NaTaS3 (R3c)

NaTaS3 was modelled from NaNbS3 (R3c; itself made from LiNbO3 by substitution) by replacing Nb by Ta.

The geometry is from PBEsol (GPAW, 550 eV cutoff) under symmetry constraints. Single-point runs followed with the hybrid HSE06 (VASP). Values from the machine-learned potential SevenNet-0+D3(BJ) follow a separate relaxation.

Computing times, on virtual CPUs of a shared server
Method | k-points | One run
PBEsol (GPAW) | 5×5×5 | 3.5 min on 2 CPUs
mBJ (VASP) | 5×5×5 | not given
HSE06 (VASP) | 3×3×3 | not given
SevenNet-0+D3(BJ) | n/a | under 1 s on 1 CPU
One run is the wall time to compute the 10-atom cell from scratch, at fixed geometry with those k-points, plus any analysis of its bands, orbitals and charges, which differs between methods.

A machine-learned potential finds that this structure, once disturbed, distorts and gains at least 20 meV per atom. The formation energy's elemental references include the S8 molecule.

The crystal is trigonal (R3c). Its primitive cell in fractional coordinates:
a, b, c = 6.661, 6.661, 6.661 Å; α, β, γ = 59.71°, 59.71°, 59.71°
Na 0.7394 0.7394 0.7394
Na 0.2394 0.2394 0.2394
S 0.2679 0.6699 0.8518
S 0.6699 0.8518 0.2679
S 0.8518 0.2679 0.6699
S 0.3518 0.1699 0.7679
S 0.7679 0.3518 0.1699
S 0.1699 0.7679 0.3518
Ta 0.9992 0.9992 0.9992
Ta 0.4992 0.4992 0.4992

Property | Method and value
Band gap (eV) | PBEsol gives 0.79, HSE06 gives 1.42
Formation energy (eV/atom) | PBEsol gives −0.965, SevenNet-0+D3(BJ) gives −1.042
Volume per atom (Å³) | PBEsol gives 20.76, SevenNet-0+D3(BJ) gives 21.12
Harmonic-mean electron mass (m_e) | PBEsol gives 0.510
Harmonic-mean hole mass (m_e) | PBEsol gives 0.79

In PBEsol the gap is direct; the valence edge is mainly S p; the conduction edge is mainly Ta d and S p.

At 0 K, SevenNet-0+D3(BJ) finds it unstable against strain.